Relaxed structures: MgHgSn2As3P

Biaxial strain was applied to MgHgSn2As3P in the (001) plane. Positive strain is tensile. Indices refer to the conventional cell of the ordered crystal (P1). On the tetragonal axes of the simpler crystal in which P and As aren't told apart, (001) is of the type {001}. The atoms and the rest of the lattice relaxed, so that the only stress is the imposed one.

MgHgSn2As3P (P1), relaxed in vdW-DF2 (VASP):
8
Lattice="-3.1787 3.1587 -6.1936 3.1052 -3.1547 -6.1931 -3.0931 -3.1666 6.1884" pbc="T T T"
As -1.635 -1.595 -7.707
P -1.65 1.526 -4.691
Hg -0.111 -3.206 -3.177
Sn -3.133 0.033 -3.102
As -1.541 -1.503 -1.501
Sn -3.144 -3.131 0.005
Mg -6.189 -0.05 0.062
As -1.498 -4.734 1.506

MgHgSn2As3P (P1), relaxed in PBEsol0+SOC (our DFT code):
8
Lattice="-3.0225 3.0105 -5.8629 2.9662 -3.0022 -5.8671 -2.9495 -3.0129 5.865" pbc="T T T"
As -1.531 -1.484 -7.328
P -1.524 1.451 -4.404
Hg -0.08 -3.048 -2.996
Sn -2.983 0.029 -2.934
As -1.481 -1.471 -1.453
Sn -2.992 -2.977 0.008
Mg -5.909 -0.033 0.059
As -1.466 -4.492 1.455

MgHgSn2As3P (P1), relaxed in LDA (CP2K):
8
Lattice="-3.0221 3.0159 -5.8569 2.9615 -3.0028 -5.8565 -2.9404 -3.0139 5.8568" pbc="T T T"
As -1.534 -1.474 -7.318
Mg -2.936 -3.026 -5.799
P -1.529 1.442 -4.401
Hg -0.087 -3.048 -3.005
Sn -2.981 0.032 -2.92
As -1.473 -1.466 -1.448
Sn -2.978 -2.978 0.008
As -1.455 -4.492 1.455

MgHgSn2As3P (P1), +0.75% biaxial strain in the (001) plane, relaxed in r2SCAN (our DFT code):
8
Lattice="-3.081 3.0678 -5.8793 3.0242 -3.0613 -5.885 -3.0082 -3.0713 5.8818" pbc="T T T"
As -1.553 -1.522 -7.339
Mg -3.001 -3.093 -5.826
P -1.567 1.472 -4.43
Hg -0.09 -3.111 -3.015
Sn -3.04 0.029 -2.938
As -1.514 -1.492 -1.445
Sn -3.049 -3.037 0.01
As -1.483 -4.574 1.453

MgHgSn2As3P (P1), +0.75% biaxial strain in the (001) plane, relaxed in PBEsol (our DFT code):
8
Lattice="-3.0699 3.0648 -5.8663 3.0096 -3.0523 -5.867 -2.9894 -3.064 5.8668" pbc="T T T"
As -1.568 -1.499 -7.331
Mg -2.973 -3.084 -5.801
P -1.551 1.474 -4.409
Hg -0.094 -3.096 -3.012
Sn -3.03 0.033 -2.927
As -1.491 -1.488 -1.447
Sn -3.03 -3.028 0.007
As -1.48 -4.574 1.454

MgHgSn2As3P (P1), +0.75% biaxial strain in the (001) plane, relaxed in HSE06 (VASP):
8
Lattice="-3.0788 3.0633 -5.8724 3.0202 -3.0564 -5.8769 -3.0049 -3.0674 5.8739" pbc="T T T"
As -1.545 -1.525 -7.33
P -1.563 1.469 -4.423
Hg -0.079 -3.104 -2.997
Sn -3.036 0.03 -2.943
As -1.524 -1.491 -1.446
Sn -3.051 -3.032 0.01
Mg -6.024 -0.036 0.055
As -1.485 -4.561 1.448

MgHgSn2As3P (P1), +0.75% biaxial strain in the (001) plane, relaxed in PBEsol0+SOC (our DFT code):
8
Lattice="-3.0452 3.0336 -5.8102 2.9894 -3.0254 -5.8151 -2.9721 -3.0355 5.8128" pbc="T T T"
As -1.537 -1.496 -7.262
P -1.534 1.461 -4.366
Hg -0.079 -3.072 -2.968
Sn -3.005 0.03 -2.909
As -1.497 -1.484 -1.439
Sn -3.015 -3 0.009
Mg -5.955 -0.032 0.06
As -1.479 -4.522 1.441

MgHgSn2As3P (P1), +0.75% biaxial strain in the (001) plane, relaxed in LDA (CP2K):
8
Lattice="-3.045 3.0386 -5.8065 2.9835 -3.0261 -5.8061 -2.9615 -3.0359 5.8061" pbc="T T T"
As -1.542 -1.486 -7.255
Mg -2.959 -3.05 -5.749
P -1.539 1.452 -4.364
Hg -0.085 -3.071 -2.978
Sn -3.003 0.033 -2.896
As -1.489 -1.478 -1.435
Sn -3.001 -3 0.008
As -1.467 -4.522 1.442

MgHgSn2As3P (P1), +1.5% biaxial strain in the (001) plane, relaxed in r2SCAN (our DFT code):
8
Lattice="-3.1038 3.0907 -5.8261 3.0468 -3.084 -5.832 -3.0307 -3.0943 5.8287" pbc="T T T"
As -1.56 -1.533 -7.272
Mg -3.024 -3.116 -5.774
P -1.577 1.48 -4.391
Hg -0.089 -3.134 -2.988
Sn -3.062 0.03 -2.911
As -1.53 -1.504 -1.431
Sn -3.072 -3.06 0.01
As -1.495 -4.604 1.439

MgHgSn2As3P (P1), +1.5% biaxial strain in the (001) plane, relaxed in PBEsol (our DFT code):
8
Lattice="-3.0921 3.0872 -5.8108 3.0327 -3.0755 -5.8126 -3.0122 -3.0864 5.812" pbc="T T T"
As -1.573 -1.511 -7.261
Mg -2.996 -3.107 -5.746
P -1.561 1.483 -4.369
Hg -0.093 -3.12 -2.983
Sn -3.051 0.033 -2.901
As -1.507 -1.502 -1.432
Sn -3.053 -3.05 0.008
As -1.493 -4.605 1.44

MgHgSn2As3P (P1), +1.5% biaxial strain in the (001) plane, relaxed in HSE06 (VASP):
8
Lattice="-3.1015 3.0863 -5.8209 3.0429 -3.0789 -5.8256 -3.0275 -3.0904 5.8227" pbc="T T T"
As -1.553 -1.536 -7.265
P -1.573 1.477 -4.385
Hg -0.078 -3.126 -2.97
Sn -3.058 0.031 -2.917
As -1.542 -1.504 -1.433
Sn -3.075 -3.055 0.011
Mg -6.07 -0.037 0.054
As -1.496 -4.59 1.434

MgHgSn2As3P (P1), +1.5% biaxial strain in the (001) plane, relaxed in PBEsol0+SOC (our DFT code):
8
Lattice="-3.0675 3.0564 -5.7576 3.012 -3.0477 -5.7627 -2.9946 -3.0584 5.7606" pbc="T T T"
As -1.544 -1.507 -7.196
P -1.544 1.47 -4.327
Hg -0.078 -3.095 -2.94
Sn -3.026 0.031 -2.884
As -1.513 -1.496 -1.425
Sn -3.038 -3.022 0.009
Mg -6.001 -0.033 0.059
As -1.491 -4.552 1.427

MgHgSn2As3P (P1), +1.5% biaxial strain in the (001) plane, relaxed in LDA (CP2K):
8
Lattice="-3.0676 3.0609 -5.7544 3.0057 -3.0489 -5.7543 -2.9836 -3.0582 5.754" pbc="T T T"
As -1.548 -1.497 -7.19
Mg -2.982 -3.073 -5.698
P -1.549 1.461 -4.325
Hg -0.085 -3.095 -2.95
Sn -3.025 0.033 -2.871
As -1.505 -1.491 -1.422
Sn -3.024 -3.023 0.009
As -1.479 -4.553 1.428

MgHgSn2As3P (P1), +2.25% biaxial strain in the (001) plane, relaxed in r2SCAN (our DFT code):
8
Lattice="-3.1264 3.1135 -5.7723 3.0696 -3.1069 -5.7787 -3.0535 -3.1171 5.7753" pbc="T T T"
As -1.566 -1.545 -7.204
Mg -3.047 -3.139 -5.72
P -1.588 1.489 -4.352
Hg -0.089 -3.159 -2.96
Sn -3.084 0.03 -2.886
As -1.546 -1.516 -1.417
Sn -3.095 -3.082 0.011
As -1.508 -4.634 1.425

MgHgSn2As3P (P1), +2.25% biaxial strain in the (001) plane, relaxed in PBEsol (our DFT code):
8
Lattice="-3.1144 3.1097 -5.7546 3.0555 -3.0986 -5.7573 -3.035 -3.1088 5.7563" pbc="T T T"
As -1.579 -1.523 -7.191
Mg -3.019 -3.13 -5.691
P -1.571 1.492 -4.329
Hg -0.093 -3.145 -2.954
Sn -3.072 0.033 -2.874
As -1.522 -1.514 -1.418
Sn -3.076 -3.072 0.008
As -1.506 -4.635 1.425

MgHgSn2As3P (P1), +2.25% biaxial strain in the (001) plane, relaxed in vdW-DF2 (VASP):
8
Lattice="-3.2479 3.2295 -6.039 3.1776 -3.2262 -6.0414 -3.1651 -3.2375 6.036" pbc="T T T"
As -1.652 -1.634 -7.514
P -1.683 1.554 -4.579
Hg -0.108 -3.279 -3.093
Sn -3.201 0.035 -3.028
As -1.592 -1.541 -1.462
Sn -3.218 -3.2 0.007
Mg -6.331 -0.052 0.061
As -1.535 -4.829 1.466

MgHgSn2As3P (P1), +2.25% biaxial strain in the (001) plane, relaxed in HSE06 (VASP):
8
Lattice="-3.1241 3.109 -5.7688 3.0657 -3.1018 -5.774 -3.0501 -3.1132 5.7709" pbc="T T T"
As -1.559 -1.547 -7.199
P -1.584 1.485 -4.348
Hg -0.078 -3.15 -2.941
Sn -3.08 0.031 -2.893
As -1.558 -1.516 -1.419
Sn -3.098 -3.077 0.011
Mg -6.115 -0.037 0.054
As -1.509 -4.62 1.421

MgHgSn2As3P (P1), +2.25% biaxial strain in the (001) plane, relaxed in PBEsol0+SOC (our DFT code):
8
Lattice="-3.0899 3.0788 -5.7038 3.0345 -3.0703 -5.7094 -3.017 -3.0808 5.7071" pbc="T T T"
As -1.551 -1.516 -7.128
P -1.554 1.477 -4.288
Hg -0.078 -3.117 -2.914
Sn -3.048 0.031 -2.855
As -1.529 -1.51 -1.411
Sn -3.061 -3.045 0.01
Mg -6.045 -0.034 0.059
As -1.503 -4.582 1.414

MgHgSn2As3P (P1), +2.25% biaxial strain in the (001) plane, relaxed in LDA (CP2K):
8
Lattice="-3.0903 3.0835 -5.7014 3.0279 -3.0715 -5.7014 -3.0056 -3.0807 5.7009" pbc="T T T"
As -1.556 -1.508 -7.123
P -1.557 1.471 -4.285
Hg -0.082 -3.115 -2.921
Sn -3.047 0.035 -2.845
As -1.523 -1.505 -1.41
Sn -3.048 -3.046 0.01
Mg -6.034 -0.028 0.053
As -1.49 -4.583 1.414

MgHgSn2As3P (P1), +2.25% biaxial strain in the (001) plane, other dimensions held, relaxed in r2SCAN (our DFT code):
8
Lattice="-3.1273 3.1136 -5.932 3.0688 -3.1068 -5.9373 -3.0526 -3.1171 5.9341" pbc="T T T"
As -1.565 -1.545 -7.405
P -1.588 1.491 -4.468
Hg -0.087 -3.16 -3.039
Sn -3.083 0.031 -2.967
As -1.549 -1.519 -1.462
Sn -3.096 -3.082 0.012
Mg -6.119 -0.033 0.056
As -1.508 -4.631 1.468

MgHgSn2As3P (P1), +2.25% biaxial strain in the (001) plane, other dimensions held, relaxed in PBEsol (our DFT code):
8
Lattice="-3.1161 3.111 -5.9213 3.0539 -3.0972 -5.9208 -3.0333 -3.1102 5.9213" pbc="T T T"
As -1.578 -1.523 -7.398
P -1.572 1.497 -4.449
Hg -0.088 -3.147 -3.034
Sn -3.07 0.035 -2.959
As -1.526 -1.519 -1.466
Sn -3.079 -3.071 0.01
Mg -6.08 -0.033 0.062
As -1.507 -4.63 1.472

MgHgSn2As3P (P1), +2.25% biaxial strain in the (001) plane, other dimensions held, relaxed in HSE06 (VASP):
8
Lattice="-3.1252 3.1093 -5.9233 3.0646 -3.1014 -5.9269 -3.049 -3.1135 5.9243" pbc="T T T"
As -1.557 -1.548 -7.394
P -1.583 1.486 -4.46
Hg -0.077 -3.151 -3.013
Sn -3.079 0.032 -2.973
As -1.561 -1.518 -1.462
Sn -3.099 -3.077 0.011
Mg -6.117 -0.038 0.051
As -1.509 -4.617 1.462

MgHgSn2As3P (P1), +2.25% biaxial strain in the (001) plane, other dimensions held, relaxed in PBEsol0+SOC (our DFT code):
8
Lattice="-3.0912 3.0792 -5.8638 3.0333 -3.0699 -5.8677 -3.0157 -3.0812 5.8658" pbc="T T T"
As -1.549 -1.516 -7.33
P -1.553 1.479 -4.404
Hg -0.078 -3.119 -2.99
Sn -3.047 0.032 -2.938
As -1.532 -1.512 -1.457
Sn -3.061 -3.044 0.011
Mg -6.047 -0.034 0.055
As -1.505 -4.579 1.458

MgHgSn2As3P (P1), +2.25% biaxial strain in the (001) plane, other dimensions held, relaxed in LDA (CP2K):
8
Lattice="-3.0903 3.0843 -5.8574 3.0279 -3.0707 -5.8566 -3.0056 -3.0816 5.857" pbc="T T T"
As -1.557 -1.507 -7.32
P -1.554 1.474 -4.397
Hg -0.08 -3.114 -2.997
Sn -3.046 0.036 -2.926
As -1.524 -1.508 -1.453
Sn -3.05 -3.046 0.01
Mg -6.034 -0.029 0.054
As -1.493 -4.581 1.457
